Relaxed structures: Cs2HgO2

In Cs2HgO2, every Cs atom was replaced by K or Rb. Each began in the structure of Cs2HgO2, and the atoms and the lattice relaxed within its symmetry.

Cs2HgO2 (I4/mmm), relaxed in PBEsol (VASP):
{"group": "I4/mmm", "cell": {"a": 4.388, "c": 14.422}, "sites": [["Cs", "4e", 0, 0, 0.3352], ["Hg", "2a", 0, 0, 0], ["O", "4e", 0, 0, 0.1372]]}

K2HgO2 (I4/mmm), relaxed in PBEsol (VASP):
{"group": "I4/mmm", "cell": {"a": 3.892, "c": 13.947}, "sites": [["Hg", "2a", 0, 0, 0], ["K", "4e", 0, 0, 0.3304], ["O", "4e", 0, 0, 0.142]]}

Rb2HgO2 (I4/mmm), relaxed in PBEsol (VASP):
{"group": "I4/mmm", "cell": {"a": 4.118, "c": 14.201}, "sites": [["Hg", "2a", 0, 0, 0], ["O", "4e", 0, 0, 0.1394], ["Rb", "4e", 0, 0, 0.3329]]}

Rb2HgO2 (I4/mmm), held on the lattice of Cs2HgO2, relaxed in PBEsol (VASP):
{"group": "I4/mmm", "cell": {"a": 4.388, "c": 14.422}, "sites": [["Hg", "2a", 0, 0, 0], ["O", "4e", 0, 0, 0.1381], ["Rb", "4e", 0, 0, 0.3325]]}
